Relaxed structures: MgTiO3

A uniaxial stress strained MgTiO3 along [1-100]. Positive strain is tensile. The atoms and the rest of the lattice relaxed, so that the only stress is the imposed one.

MgTiO3 (R-3), relaxed in WC (GPAW):
{"group": "R-3", "cell": {"a": 5.058, "c": 13.868}, "sites": [["Mg", "6c", 0, 0, 0.1448], ["O", "18f", 0.0182, 0.6454, 0.92], ["Ti", "6c", 0, 0, 0.3556]]}

MgTiO3 (R-3), -1.2% uniaxial strain along [1-100], relaxed in r2SCAN (our DFT code):
{"group": "P-1", "cell": {"a": 5.014, "b": 5.014, "c": 5.468, "alpha": 62.79, "beta": 62.85, "gamma": 60.83}, "sites": [["Mg", "2i", 0.1473, 0.1454, 0.5629], ["O", "2i", 0.061, 0.4519, 0.7604], ["O", "2i", 0.2738, 0.9366, 0.2399], ["O", "2i", 0.4516, 0.7265, 0.7595], ["Ti", "2i", 0.3556, 0.3543, 0.9323]]}

MgTiO3 (R-3), -1.2% uniaxial strain along [1-100], relaxed in PBEsol (our DFT code):
{"group": "P-1", "cell": {"a": 5.011, "b": 5.011, "c": 5.461, "alpha": 62.85, "beta": 62.77, "gamma": 60.83}, "sites": [["Mg", "2i", 0.1449, 0.1469, 0.5644], ["O", "2i", 0.0633, 0.725, 0.7603], ["O", "2i", 0.2745, 0.5475, 0.2402], ["O", "2i", 0.4531, 0.0606, 0.7607], ["Ti", "2i", 0.354, 0.3553, 0.9332]]}

MgTiO3 (R-3), -1.2% uniaxial strain along [1-100], relaxed in HSE06 (our DFT code):
{"group": "P-1", "cell": {"a": 5.003, "b": 5.003, "c": 5.462, "alpha": 62.86, "beta": 62.81, "gamma": 60.83}, "sites": [["Mg", "2i", 0.1448, 0.1468, 0.5646], ["O", "2i", 0.0632, 0.7245, 0.7615], ["O", "2i", 0.2753, 0.5477, 0.2392], ["O", "2i", 0.4522, 0.061, 0.7618], ["Ti", "2i", 0.3536, 0.3549, 0.9344]]}

MgTiO3 (R-3), -1.2% uniaxial strain along [1-100], relaxed in AM05 (SIESTA):
{"group": "P-1", "cell": {"a": 5.033, "b": 5.033, "c": 5.487, "alpha": 62.86, "beta": 62.78, "gamma": 60.83}, "sites": [["Mg", "2i", 0.1444, 0.1464, 0.5659], ["O", "2i", 0.0631, 0.7234, 0.7612], ["O", "2i", 0.276, 0.5466, 0.2392], ["O", "2i", 0.454, 0.0605, 0.7615], ["Ti", "2i", 0.3542, 0.3556, 0.9326]]}

MgTiO3 (R-3), -2.4% uniaxial strain along [1-100], relaxed in r2SCAN (our DFT code):
{"group": "P-1", "cell": {"a": 4.975, "b": 4.975, "c": 5.467, "alpha": 63.23, "beta": 63.11, "gamma": 61.66}, "sites": [["Mg", "2i", 0.1456, 0.1492, 0.5619], ["O", "2i", 0.0646, 0.7264, 0.7601], ["O", "2i", 0.2729, 0.5487, 0.2409], ["O", "2i", 0.4521, 0.0595, 0.7607], ["Ti", "2i", 0.3526, 0.3551, 0.9327]]}

MgTiO3 (R-3), -2.4% uniaxial strain along [1-100], relaxed in PBEsol (our DFT code):
{"group": "P-1", "cell": {"a": 4.971, "b": 4.971, "c": 5.46, "alpha": 63.24, "beta": 63.09, "gamma": 61.67}, "sites": [["Mg", "2i", 0.1451, 0.1488, 0.5634], ["O", "2i", 0.0647, 0.725, 0.7603], ["O", "2i", 0.2739, 0.5478, 0.2405], ["O", "2i", 0.4535, 0.0589, 0.7611], ["Ti", "2i", 0.3523, 0.3548, 0.9336]]}

MgTiO3 (R-3), -2.4% uniaxial strain along [1-100], relaxed in HSE06 (our DFT code):
{"group": "P-1", "cell": {"a": 4.964, "b": 4.964, "c": 5.461, "alpha": 63.23, "beta": 63.12, "gamma": 61.67}, "sites": [["Mg", "2i", 0.1449, 0.1488, 0.5636], ["O", "2i", 0.0644, 0.7247, 0.7616], ["O", "2i", 0.2748, 0.5478, 0.2396], ["O", "2i", 0.4524, 0.0596, 0.7622], ["Ti", "2i", 0.352, 0.3543, 0.9348]]}

MgTiO3 (R-3), -2.4% uniaxial strain along [1-100], relaxed in AM05 (SIESTA):
{"group": "P-1", "cell": {"a": 4.993, "b": 4.994, "c": 5.486, "alpha": 63.08, "beta": 63.25, "gamma": 61.67}, "sites": [["Mg", "2i", 0.1484, 0.1446, 0.5649], ["O", "2i", 0.0589, 0.4545, 0.7618], ["O", "2i", 0.2766, 0.9355, 0.2388], ["O", "2i", 0.453, 0.7247, 0.7604], ["Ti", "2i", 0.3551, 0.3525, 0.933]]}

MgTiO3 (R-3), -3.6% uniaxial strain along [1-100], relaxed in r2SCAN (our DFT code):
{"group": "P-1", "cell": {"a": 4.935, "b": 4.935, "c": 5.466, "alpha": 63.62, "beta": 63.44, "gamma": 62.5}, "sites": [["Mg", "2i", 0.1458, 0.151, 0.5608], ["O", "2i", 0.0659, 0.7264, 0.7601], ["O", "2i", 0.2722, 0.5492, 0.2412], ["O", "2i", 0.4525, 0.0579, 0.7611], ["Ti", "2i", 0.3509, 0.3545, 0.9331]]}

MgTiO3 (R-3), -3.6% uniaxial strain along [1-100], relaxed in PBEsol (our DFT code):
{"group": "P-1", "cell": {"a": 4.932, "b": 4.932, "c": 5.46, "alpha": 63.64, "beta": 63.41, "gamma": 62.52}, "sites": [["Mg", "2i", 0.1453, 0.1508, 0.5623], ["O", "2i", 0.0663, 0.725, 0.7603], ["O", "2i", 0.2731, 0.5484, 0.2408], ["O", "2i", 0.454, 0.0571, 0.7615], ["Ti", "2i", 0.3506, 0.3541, 0.9341]]}

MgTiO3 (R-3), -3.6% uniaxial strain along [1-100], relaxed in WC (GPAW):
{"group": "P-1", "cell": {"a": 4.94, "b": 4.94, "c": 5.465, "alpha": 63.64, "beta": 63.41, "gamma": 62.52}, "sites": [["Mg", "2i", 0.1453, 0.1507, 0.5624], ["O", "2i", 0.0661, 0.7254, 0.7601], ["O", "2i", 0.2726, 0.5485, 0.241], ["O", "2i", 0.4542, 0.0567, 0.7612], ["Ti", "2i", 0.3505, 0.354, 0.9345]]}

MgTiO3 (R-3), -3.6% uniaxial strain along [1-100], relaxed in HSE06 (our DFT code):
{"group": "P-1", "cell": {"a": 4.925, "b": 4.925, "c": 5.461, "alpha": 63.61, "beta": 63.44, "gamma": 62.51}, "sites": [["Mg", "2i", 0.1451, 0.1506, 0.5626], ["O", "2i", 0.0658, 0.7248, 0.7616], ["O", "2i", 0.2742, 0.5481, 0.24], ["O", "2i", 0.4527, 0.0581, 0.7626], ["Ti", "2i", 0.3503, 0.3537, 0.9352]]}

MgTiO3 (R-3), -3.6% uniaxial strain along [1-100], relaxed in AM05 (SIESTA):
{"group": "P-1", "cell": {"a": 4.954, "b": 4.954, "c": 5.485, "alpha": 63.4, "beta": 63.66, "gamma": 62.51}, "sites": [["Mg", "2i", 0.1503, 0.1449, 0.5637], ["O", "2i", 0.0571, 0.455, 0.7622], ["O", "2i", 0.2766, 0.9339, 0.2389], ["O", "2i", 0.4524, 0.7255, 0.7602], ["Ti", "2i", 0.3545, 0.3508, 0.9335]]}

MgTiO3 (R-3), -3.6% uniaxial strain along [1-100], other dimensions held, relaxed in r2SCAN (our DFT code):
{"group": "P-1", "cell": {"a": 4.918, "b": 4.918, "c": 5.414, "alpha": 63.53, "beta": 63.53, "gamma": 61.84}, "sites": [["Mg", "2i", 0.1457, 0.1499, 0.5603], ["O", "2i", 0.064, 0.7284, 0.7595], ["O", "2i", 0.271, 0.5503, 0.2417], ["O", "2i", 0.4523, 0.0579, 0.7596], ["Ti", "2i", 0.3523, 0.3548, 0.9331]]}

MgTiO3 (R-3), -3.6% uniaxial strain along [1-100], other dimensions held, relaxed in PBEsol (our DFT code):
{"group": "P-1", "cell": {"a": 4.914, "b": 4.914, "c": 5.407, "alpha": 63.52, "beta": 63.52, "gamma": 61.84}, "sites": [["Mg", "2i", 0.1452, 0.1496, 0.5618], ["O", "2i", 0.0641, 0.7272, 0.7597], ["O", "2i", 0.272, 0.5494, 0.2414], ["O", "2i", 0.4537, 0.0574, 0.7598], ["Ti", "2i", 0.352, 0.3544, 0.934]]}

MgTiO3 (R-3), -3.6% uniaxial strain along [1-100], other dimensions held, relaxed in HSE06 (our DFT code):
{"group": "P-1", "cell": {"a": 4.907, "b": 4.907, "c": 5.408, "alpha": 63.56, "beta": 63.56, "gamma": 61.84}, "sites": [["Mg", "2i", 0.1451, 0.1495, 0.5619], ["O", "2i", 0.0638, 0.7267, 0.7609], ["O", "2i", 0.273, 0.5494, 0.2404], ["O", "2i", 0.4526, 0.058, 0.761], ["Ti", "2i", 0.3517, 0.3541, 0.9351]]}

MgTiO3 (R-3), -3.6% uniaxial strain along [1-100], other dimensions held, relaxed in AM05 (SIESTA):
{"group": "P-1", "cell": {"a": 4.936, "b": 4.936, "c": 5.434, "alpha": 63.53, "beta": 63.53, "gamma": 61.84}, "sites": [["Mg", "2i", 0.1446, 0.1492, 0.5633], ["O", "2i", 0.0639, 0.7256, 0.7604], ["O", "2i", 0.2735, 0.5485, 0.2403], ["O", "2i", 0.4546, 0.0574, 0.7606], ["Ti", "2i", 0.3522, 0.3547, 0.9335]]}
